Relaxed structures: Pu2O3

In Pu2O3, every Pu atom was replaced by Y or La. Each began in the structure of Pu2O3, and the atoms and the lattice relaxed within its symmetry.

Pu2O3 (P-3m1), spin-polarized, relaxed in LDA+U (VASP):
{"group": "P-3m1", "cell": {"a": 3.83, "c": 5.569}, "sites": [["O", "1a", 0, 0, 0], ["O", "2d", "1/3", "2/3", 0.3491], ["Pu", "2d", "1/3", "2/3", 0.766]]}

Pu2O3 (P-3m1), spin-polarized, relaxed in TM (VASP):
{"group": "P-3m1", "cell": {"a": 3.793, "c": 5.725}, "sites": [["O", "1a", 0, 0, 0], ["O", "2d", "1/3", "2/3", 0.3545], ["Pu", "2d", "1/3", "2/3", 0.7632]]}

Pu2O3 (P-3m1), spin-polarized, relaxed in HSE06 (our DFT code) (doubtful: it relaxed to a cell whose proportions differ from the given one's by over 8%):
{"group": "P-3m1", "cell": {"a": 3.871, "c": 5.533}, "sites": [["O", "1a", 0, 0, 0], ["O", "2d", "1/3", "2/3", 0.3468], ["Pu", "2d", "1/3", "2/3", 0.7712]]}

Y2O3 (P-3m1), relaxed in LDA+U (VASP):
{"group": "P-3m1", "cell": {"a": 3.612, "c": 5.711}, "sites": [["O", "1a", 0, 0, 0], ["O", "2d", "1/3", "2/3", 0.3534], ["Y", "2d", "1/3", "2/3", 0.7522]]}

Y2O3 (P-3m1), relaxed in TM (VASP):
{"group": "P-3m1", "cell": {"a": 3.66, "c": 5.823}, "sites": [["O", "1a", 0, 0, 0], ["O", "2d", "1/3", "2/3", 0.3527], ["Y", "2d", "1/3", "2/3", 0.7518]]}

La2O3 (P-3m1), relaxed in LDA+U (VASP):
{"group": "P-3m1", "cell": {"a": 3.885, "c": 5.947}, "sites": [["La", "2d", "1/3", "2/3", 0.7561], ["O", "1a", 0, 0, 0], ["O", "2d", "1/3", "2/3", 0.3534]]}

La2O3 (P-3m1), relaxed in TM (VASP):
{"group": "P-3m1", "cell": {"a": 3.938, "c": 6.048}, "sites": [["La", "2d", "1/3", "2/3", 0.7555], ["O", "1a", 0, 0, 0], ["O", "2d", "1/3", "2/3", 0.3524]]}

La2O3 (P-3m1), held on the lattice of Pu2O3, relaxed in PBEsol (our DFT code):
{"group": "P-3m1", "cell": {"a": 3.723, "c": 5.834}, "sites": [["La", "2d", "1/3", "2/3", 0.7613], ["O", "1a", 0, 0, 0], ["O", "2d", "1/3", "2/3", 0.3563]]}

La2O3 (P-3m1), held on the lattice of Pu2O3, relaxed in LDA+U (VASP):
{"group": "P-3m1", "cell": {"a": 3.83, "c": 5.566}, "sites": [["La", "2d", "1/3", "2/3", 0.7646], ["O", "1a", 0, 0, 0], ["O", "2d", "1/3", "2/3", 0.3466]]}

La2O3 (P-3m1), held on the lattice of Pu2O3, relaxed in r2SCAN (our DFT code):
{"group": "P-3m1", "cell": {"a": 3.853, "c": 5.701}, "sites": [["La", "2d", "1/3", "2/3", 0.7627], ["O", "1a", 0, 0, 0], ["O", "2d", "1/3", "2/3", 0.3482]]}

La2O3 (P-3m1), held on the lattice of Pu2O3, relaxed in TM (VASP):
{"group": "P-3m1", "cell": {"a": 3.793, "c": 5.724}, "sites": [["La", "2d", "1/3", "2/3", 0.7636], ["O", "1a", 0, 0, 0], ["O", "2d", "1/3", "2/3", 0.3508]]}

La2O3 (P-3m1), held on the lattice of Pu2O3, relaxed in HSE06 (our DFT code) (doubtful: it relaxed to a cell whose proportions differ from the given one's by over 8%):
{"group": "P-3m1", "cell": {"a": 3.872, "c": 5.53}, "sites": [["La", "2d", "1/3", "2/3", 0.7646], ["O", "1a", 0, 0, 0], ["O", "2d", "1/3", "2/3", 0.3436]]}
